Relaxed structures: CsH2PO4

Biaxial strain was applied to CsH2PO4 in the (001) plane. Positive strain is tensile. The atoms and the rest of the lattice relaxed, so that the only stress is the imposed one.

CsH2PO4 (P21), relaxed in PBEsol (VASP):
{"group": "P2_1", "cell": {"a": 4.874, "b": 6.265, "c": 7.824, "beta": 104.92}, "sites": [["Cs", "2a", 0.278, 0.2205, 0.7333], ["H", "2a", 0.023, 0.9785, 0.0148], ["H", "2a", 0.3199, 0.7248, 0.6514], ["O", "2a", 0.0343, 0.723, 0.6694], ["O", "2a", 0.1965, 0.4259, 0.1191], ["O", "2a", 0.2064, 0.0182, 0.1262], ["O", "2a", 0.4881, 0.2246, 0.3848], ["P", "2a", 0.2007, 0.2279, 0.2357]]}

CsH2PO4 (P21), relaxed in PBE+D3(BJ) (CP2K):
{"group": "P2_1", "cell": {"a": 4.94, "b": 6.384, "c": 7.935, "beta": 107.03}, "sites": [["Cs", "2a", 0.268, 0.2189, 0.7358], ["H", "2a", 0.0356, 0.9825, 0.0253], ["H", "2a", 0.3262, 0.725, 0.647], ["O", "2a", 0.0307, 0.7256, 0.677], ["O", "2a", 0.2081, 0.4206, 0.1192], ["O", "2a", 0.2155, 0.0185, 0.1313], ["O", "2a", 0.4953, 0.2221, 0.3926], ["P", "2a", 0.2053, 0.2303, 0.2365]]}

CsH2PO4 (P21), -0.8% biaxial strain in the (001) plane, relaxed in PBEsol (VASP):
{"group": "P2_1", "cell": {"a": 4.835, "b": 6.216, "c": 7.875, "beta": 104.82}, "sites": [["Cs", "2a", 0.2755, 0.2201, 0.7311], ["H", "2a", 0.027, 0.9788, 0.0136], ["H", "2a", 0.3189, 0.7249, 0.6512], ["O", "2a", 0.0377, 0.7172, 0.6702], ["O", "2a", 0.1902, 0.4289, 0.1211], ["O", "2a", 0.2102, 0.0182, 0.1259], ["O", "2a", 0.4865, 0.2276, 0.3847], ["P", "2a", 0.1993, 0.2277, 0.2358]]}

CsH2PO4 (P21), -0.8% biaxial strain in the (001) plane, relaxed in r2SCAN (our DFT code):
{"group": "P2_1", "cell": {"a": 4.88, "b": 6.26, "c": 7.963, "beta": 107.36}, "sites": [["Cs", "2a", 0.2548, 0.2184, 0.7334], ["H", "2a", 0.0425, 0.9843, 0.0278], ["H", "2a", 0.3195, 0.7242, 0.6446], ["O", "2a", 0.0263, 0.7231, 0.6768], ["O", "2a", 0.2082, 0.4235, 0.1229], ["O", "2a", 0.2191, 0.0178, 0.1329], ["O", "2a", 0.4988, 0.7214, 0.6072], ["P", "2a", 0.2102, 0.2308, 0.2384]]}

CsH2PO4 (P21), -0.8% biaxial strain in the (001) plane, relaxed in PBE+D3(BJ) (CP2K):
{"group": "P2_1", "cell": {"a": 4.901, "b": 6.33, "c": 7.98, "beta": 107.25}, "sites": [["Cs", "2a", 0.2629, 0.2192, 0.7342], ["H", "2a", 0.0361, 0.9823, 0.0247], ["H", "2a", 0.3229, 0.7247, 0.6456], ["O", "2a", 0.033, 0.7247, 0.6786], ["O", "2a", 0.2083, 0.4228, 0.1207], ["O", "2a", 0.2169, 0.0174, 0.1317], ["O", "2a", 0.4968, 0.2221, 0.3936], ["P", "2a", 0.206, 0.2303, 0.2368]]}

CsH2PO4 (P21), -1.6% biaxial strain in the (001) plane, relaxed in PBEsol (VASP):
{"group": "P2_1", "cell": {"a": 4.796, "b": 6.166, "c": 7.932, "beta": 104.69}, "sites": [["Cs", "2a", 0.274, 0.2187, 0.7285], ["H", "2a", 0.0355, 0.9788, 0.0134], ["H", "2a", 0.3181, 0.7259, 0.651], ["O", "2a", 0.0412, 0.7084, 0.6709], ["O", "2a", 0.1799, 0.4318, 0.1226], ["O", "2a", 0.2173, 0.0186, 0.1264], ["O", "2a", 0.4845, 0.2338, 0.3843], ["P", "2a", 0.1974, 0.2276, 0.2359]]}

CsH2PO4 (P21), -1.6% biaxial strain in the (001) plane, relaxed in r2SCAN (our DFT code):
{"group": "P2_1", "cell": {"a": 4.842, "b": 6.209, "c": 8.013, "beta": 107.56}, "sites": [["Cs", "2a", 0.4811, 0.7813, 0.7316], ["H", "2a", 0.0161, 0.5155, 0.9728], ["H", "2a", 0.3275, 0.2762, 0.6435], ["O", "2a", 0.0836, 0.0743, 0.8754], ["O", "2a", 0.0874, 0.483, 0.8669], ["O", "2a", 0.1094, 0.2787, 0.6064], ["O", "2a", 0.35, 0.7782, 0.3217], ["P", "2a", 0.0277, 0.7692, 0.2386]]}

CsH2PO4 (P21), -1.6% biaxial strain in the (001) plane, relaxed in PBE+D3(BJ) (CP2K):
{"group": "P2_1", "cell": {"a": 4.861, "b": 6.279, "c": 8.025, "beta": 107.13}, "sites": [["Cs", "2a", 0.2603, 0.219, 0.7324], ["H", "2a", 0.0395, 0.9826, 0.0242], ["H", "2a", 0.3232, 0.725, 0.6444], ["O", "2a", 0.0382, 0.7201, 0.6793], ["O", "2a", 0.203, 0.4255, 0.1228], ["O", "2a", 0.2192, 0.017, 0.1322], ["O", "2a", 0.4938, 0.2241, 0.3942], ["P", "2a", 0.2036, 0.2301, 0.2374]]}

CsH2PO4 (P21), -2.4% biaxial strain in the (001) plane, relaxed in PBEsol (VASP):
{"group": "P2_1", "cell": {"a": 4.757, "b": 6.116, "c": 8.001, "beta": 104.42}, "sites": [["Cs", "2a", 0.2747, 0.2167, 0.7248], ["H", "2a", 0.0454, 0.9798, 0.0127], ["H", "2a", 0.3162, 0.7263, 0.6523], ["O", "2a", 0.0429, 0.6974, 0.6714], ["O", "2a", 0.1673, 0.4352, 0.1246], ["O", "2a", 0.2254, 0.02, 0.1257], ["O", "2a", 0.4831, 0.2405, 0.3823], ["P", "2a", 0.1958, 0.2276, 0.2354]]}

CsH2PO4 (P21), -2.4% biaxial strain in the (001) plane, relaxed in r2SCAN (our DFT code):
{"group": "P2_1", "cell": {"a": 4.803, "b": 6.159, "c": 8.026, "beta": 106.84}, "sites": [["Cs", "2a", 0.483, 0.7811, 0.7293], ["H", "2a", 0.0171, 0.5153, 0.9734], ["H", "2a", 0.3283, 0.2766, 0.6419], ["O", "2a", 0.0814, 0.072, 0.8735], ["O", "2a", 0.0876, 0.4839, 0.8664], ["O", "2a", 0.1089, 0.2789, 0.6052], ["O", "2a", 0.3516, 0.7795, 0.3199], ["P", "2a", 0.0282, 0.7692, 0.239]]}

CsH2PO4 (P21), -2.4% biaxial strain in the (001) plane, relaxed in PBE+D3(BJ) (CP2K):
{"group": "P2_1", "cell": {"a": 4.823, "b": 6.228, "c": 8.074, "beta": 107.3}, "sites": [["Cs", "2a", 0.4749, 0.7809, 0.7307], ["H", "2a", 0.0165, 0.517, 0.9765], ["H", "2a", 0.3219, 0.2754, 0.6426], ["O", "2a", 0.0774, 0.072, 0.8749], ["O", "2a", 0.0871, 0.4837, 0.8672], ["O", "2a", 0.0991, 0.2762, 0.6043], ["O", "2a", 0.3604, 0.7814, 0.3191], ["P", "2a", 0.0344, 0.7699, 0.238]]}

CsH2PO4 (P21), -2.4% biaxial strain in the (001) plane, other dimensions held, relaxed in PBEsol (VASP):
{"group": "P2_1", "cell": {"a": 4.757, "b": 6.116, "c": 7.809, "beta": 104.56}, "sites": [["Cs", "2a", 0.2696, 0.2188, 0.7305], ["H", "2a", 0.0349, 0.9771, 0.0114], ["H", "2a", 0.3111, 0.7269, 0.6479], ["O", "2a", 0.0394, 0.7061, 0.6708], ["O", "2a", 0.1842, 0.4333, 0.121], ["O", "2a", 0.2248, 0.0177, 0.1247], ["O", "2a", 0.4889, 0.2365, 0.3881], ["P", "2a", 0.2029, 0.2271, 0.2362]]}

CsH2PO4 (P21), -2.4% biaxial strain in the (001) plane, other dimensions held, relaxed in r2SCAN (our DFT code):
{"group": "P2_1", "cell": {"a": 4.801, "b": 6.159, "c": 7.902, "beta": 106.78}, "sites": [["Cs", "2a", 0.2497, 0.219, 0.732], ["H", "2a", 0.0444, 0.9832, 0.0262], ["H", "2a", 0.3155, 0.7242, 0.6415], ["O", "2a", 0.033, 0.7207, 0.6789], ["O", "2a", 0.2102, 0.4275, 0.1231], ["O", "2a", 0.2241, 0.0159, 0.1313], ["O", "2a", 0.4998, 0.2222, 0.3955], ["P", "2a", 0.2113, 0.2308, 0.2382]]}

CsH2PO4 (P21), -2.4% biaxial strain in the (001) plane, other dimensions held, relaxed in PBE+D3(BJ) (CP2K):
{"group": "P2_1", "cell": {"a": 4.821, "b": 6.228, "c": 7.923, "beta": 106.71}, "sites": [["Cs", "2a", 0.2577, 0.2199, 0.7333], ["H", "2a", 0.0368, 0.9819, 0.0228], ["H", "2a", 0.3199, 0.7245, 0.6417], ["O", "2a", 0.0404, 0.7221, 0.6797], ["O", "2a", 0.2093, 0.4271, 0.1222], ["O", "2a", 0.2202, 0.0157, 0.1306], ["O", "2a", 0.4942, 0.2223, 0.397], ["P", "2a", 0.206, 0.2301, 0.2376]]}
